Relaxed structures: Mg3HgS4

In Mg3HgS4, every Hg atom was replaced by Zn or Cd. Each began in the structure of Mg3HgS4, and the atoms and the lattice relaxed within its symmetry.

Mg3ZnS4 (Cmmm), relaxed in r2SCAN (VASP):
{"group": "Cmmm", "cell": {"a": 7.292, "b": 10.339, "c": 3.65}, "sites": [["Mg", "2b", 0, 0.5, 0], ["Mg", "4f", 0.25, 0.25, 0.5], ["S", "4h", 0.2445, 0, 0.5], ["S", "4i", 0, 0.2492, 0], ["Zn", "2a", 0, 0, 0]]}

Mg3CdS4 (Cmmm), relaxed in r2SCAN (VASP):
{"group": "Cmmm", "cell": {"a": 7.456, "b": 10.543, "c": 3.726}, "sites": [["Cd", "2a", 0, 0, 0], ["Mg", "2b", 0, 0.5, 0], ["Mg", "4f", 0.25, 0.25, 0.5], ["S", "4h", 0.2406, 0.5, 0.5], ["S", "4i", 0, 0.2546, 0]]}

Mg3CdS4 (Cmmm), relaxed in PBEsol (VASP):
{"group": "Cmmm", "cell": {"a": 7.416, "b": 10.491, "c": 3.71}, "sites": [["Cd", "2a", 0, 0, 0], ["Mg", "2b", 0, 0.5, 0], ["Mg", "4f", 0.25, 0.25, 0.5], ["S", "4h", 0.2418, 0.5, 0.5], ["S", "4i", 0, 0.2542, 0]]}
